Trigonal Pb3Hg2S3Se2 from first principles

Pb3Hg2S3Se2 was modelled from Pb3Cd2S3Se2 (R3m; itself made from PbS by substitution) by replacing Cd by Hg.

How was it computed?
Quantum ESPRESSO relaxed the cell in PBE, with GBRV 1.5 ultrasoft PBE pseudopotentials, cutoffs of 45 Ry for the orbitals and 360 Ry for the density, and Gaussian smearing of 0.02 eV. That geometry also served for the hybrid HSEsol (VASP).

Computing times, on virtual CPUs of a shared server
Method | k-points | One run
PBE (Quantum ESPRESSO) | 7×7×7 | 4.5 min on 8 CPUs
HSEsol (VASP) | 4×4×4 | not given
One run is the wall time to compute the 10-atom cell from scratch, at fixed geometry with those k-points, plus any analysis of its bands, orbitals and charges, which differs between methods.

A machine-learned potential finds that this structure, once disturbed, distorts and gains at least 73 meV per atom. Spin-orbit coupling is left out of the properties listed below, though the crystal holds Hg and Pb. The formation energy's elemental references include the S8 molecule.

What does the calculation predict?
Band gap (eV): PBE gives 0.04, HSEsol gives 0.39
Formation energy (eV/atom): PBE gives −0.314
Volume per atom (Å³): PBE gives 25.82

mBJ in the program VASP has no result, as it failed a test of convergence.

What is known of its stability?
At 0 K, the machine-learned potential PET-OMat-S finds it unstable, with imaginary vibration at the zone centre (down to 114i cm⁻¹).

Where are the atoms?
The crystal is trigonal (R3m). Its primitive cell in JSON:
{"lattice_angstrom": [[-2.0966, 3.6313, 0.0], [2.0966, 3.6313, 0.0], [-2.0966, -1.2104, -16.9577]], "species": ["S", "S", "S", "Se", "Se", "Hg", "Hg", "Pb", "Pb", "Pb"], "fractional": [[0.1061, 0.7879, 0.6818], [0.4987, 0.0025, 0.5038], [0.2977, 0.4045, 0.1068], [0.7023, 0.5953, 0.893], [0.8936, 0.2128, 0.3193], [0.8032, 0.3935, 0.5903], [0.1955, 0.609, 0.4135], [0.9992, 0.0016, 0.0025], [0.4067, 0.1867, 0.78], [0.597, 0.806, 0.2091]]}